Trigonal Zr5HfCN5 from first principles

Zr5HfCN5 was built from Ti5HfCN5 (P3m1; itself made from TiN by substitution) by replacing Ti by Zr.

The geometry is from PBEsol (VASP, 520 eV cutoff) under symmetry constraints. Values from the machine-learned potential PET-OMAD-S follow a separate relaxation.

Computing times, on virtual CPUs of a shared server
Method | k-points | One run
PBEsol (VASP) | 12×12×2 | 2.9 min on 2 CPUs
PET-OMAD-S | n/a | under 1 s on 1 CPU
One run is the wall time to compute the 12-atom cell from scratch, at fixed geometry with those k-points, plus any analysis of its bands, orbitals and charges, which differs between methods.

The density of states is a broadened average over interpolated bands, and can be 20% or more from the value at the Fermi level itself. The formation energy's elemental references include diamond-cubic C.

The crystal is trigonal (P3m1). Its primitive cell in POSCAR format:
Zr5HfCN5
1.0
3.2298 0 0
-1.6149 2.797 0
0 0 15.7945
C N Zr Hf
1 5 5 1
Direct
0.6667 0.3333 0.5809
0.6667 0.3333 0.0836
0 0 0.2498
0.3333 0.6667 0.4161
0 0 0.7524
0.3333 0.6667 0.9173
0 0 0.0003
0.3333 0.6667 0.167
0.6667 0.3333 0.3312
0.3333 0.6667 0.666
0.6667 0.3333 0.8352
0 0 0.5

At 0 K, PET-OMAD-S finds no imaginary vibration in a supercell of 48 atoms.

Method | Formation energy (eV/atom) | Volume per atom (Å³) | Bulk modulus (GPa) | Density of states within 0.4 eV of E_F (states/eV per atom)
PBEsol | −1.822 | 11.89 | n/a | 0.29
PET-OMAD-S | −1.828 | 11.87 | 236 | n/a

It has no band gap in PBEsol, and the states at the Fermi level are mainly Zr d.